Relaxed structures: LiBiF6

In LiBiF6, every F atom was replaced by H, Cl or Br. Each began in the structure of LiBiF6, and the atoms and the lattice relaxed within its symmetry.

LiBiF6 (R-3), relaxed in PBEsol (VASP):
{"group": "R-3", "cell": {"a": 5.187, "c": 14.048}, "sites": [["Bi", "3a", 0, 0, 0], ["F", "18f", 0.0002, 0.3676, 0.2502], ["Li", "3b", 0, 0, 0.5]]}

LiBiCl6 (R-3), relaxed in PBEsol (VASP):
{"group": "R-3", "cell": {"a": 6.301, "c": 17.132}, "sites": [["Bi", "3a", 0, 0, 0], ["Cl", "18f", 0.0017, 0.3268, 0.9155], ["Li", "3b", 0, 0, 0.5]]}
